Crystal record: Li4OI2 (I4/mmm)

This crystal was built from Na4OI2 (I4/mmm) by replacing Na by Li.

We optimised the atoms and lattice with plane-wave PBEsol in VASP, keeping the symmetry. We then ran the hybrid HSE06@PBE (GPAW) and r2SCAN (VASP) on the result.

Computing times, on virtual CPUs of a shared server
Method | k-points | One run
PBEsol (VASP) | 8×8×8 | not given
r2SCAN (VASP) | 8×8×8 | not given
HSE06@PBE (GPAW) | 4×4×4 | 5.1 min on 2 CPUs
One run is the wall time to compute the 7-atom cell from scratch, at fixed geometry with those k-points, plus any analysis of its bands, orbitals and charges, which differs between methods.

The HSE06@PBE k-mesh misses a band edge, which was reached by a step of 0.13 eV along the PBEsol bands. Spin-orbit coupling is left out of the properties listed below, though the crystal holds I. The formation energy's elemental references include the I2 molecule.

Tetragonal, I4/mmm (No. 139), with a = 4.057 Å, c = 15.193 Å
O 2a (0, 0, 0)
Li 4e (0, 0, 0.1223), 4c (0, 1/2, 0)
I 4e (0, 0, 0.3489)

At 0 K, PBEsol finds no imaginary vibration at the zone centre.

Property | Method and value
Band gap (eV) | PBEsol gives 4.18, HSE06@PBE gives 5.38, r2SCAN gives 4.93
Formation energy (eV/atom) | PBEsol gives −1.592
Volume per atom (Å³) | PBEsol gives 17.86
Highest TO phonon at Γ (cm⁻¹) | PBEsol gives 568

In PBEsol the gap is indirect; the valence edge is mainly I p and O p. The machine-learned potential SevenNet-l3i5 has no result, as it relaxes the crystal to another structure.